Tetragonal RuCoPtCu from first principles

RuCoPtCu was built from RuCoPtNi (P4mm; itself made from NiPt by substitution) by replacing Ni by Cu.

We optimised the atoms and lattice with plane-wave PBEsol in our DFT code, keeping the symmetry. We then ran r2SCAN+rVV10 (VASP) and WC (Quantum ESPRESSO) on the result. For comparison we relaxed it with the machine-learned potential SevenNet-0.

Computing times, on virtual CPUs of a shared Intel Xeon (Granite Rapids) server
Method | k-points | One run
PBEsol (our DFT code) | 13×13×5 | 2.3 min on 1 CPU
WC (Quantum ESPRESSO) | 13×13×5 | not given
r2SCAN+rVV10 (VASP) | 13×13×5 | not given
SevenNet-0 | n/a | under 1 s on 1 CPU
One run is the wall time to compute the 4-atom cell from scratch, at fixed geometry with those k-points, plus any analysis of its bands, orbitals and charges, which differs between methods.

The density of states is a broadened average over interpolated bands, and can be 20% or more from the value at the Fermi level itself. The Fermi velocity is from interpolated bands, which at times puts it 10 to 20% too low. The spins were started parallel, and another order may lie lower.

The crystal is tetragonal (P4mm). Its primitive cell in extended XYZ format, in Å:
4
Lattice="2.6382 0 0 0 2.6382 0 0 0 7.2045" pbc="T T T"
Co 1.319 1.319 1.885
Cu 1.319 1.319 5.374
Ru 0 0 3.499
Pt 0 0 0.048

Property | PBEsol | SevenNet-0 | r2SCAN+rVV10 | WC
Formation energy (eV/atom) | 0.073 | 0.064 | n/a | n/a
Spin moment per atom (μB) | 0.09 | n/a | 0.50 | 0.14
Volume per atom (Å³) | 12.54 | 12.87 | n/a | n/a
Bulk modulus (GPa) | n/a | 221 | n/a | n/a
Density of states at E_F (states/eV per atom) | 0.88 | n/a | 0.96 | 0.90
Mean Fermi velocity (10⁵ m/s) | 3.2 | n/a | 3.4 | 3.2

It has no band gap in PBEsol, and the states at the Fermi level are mainly Co d and Ru d.

At 0 K, SevenNet-0 finds no imaginary vibration in a supercell of 64 atoms. In PBEsol it is unstable against its elements.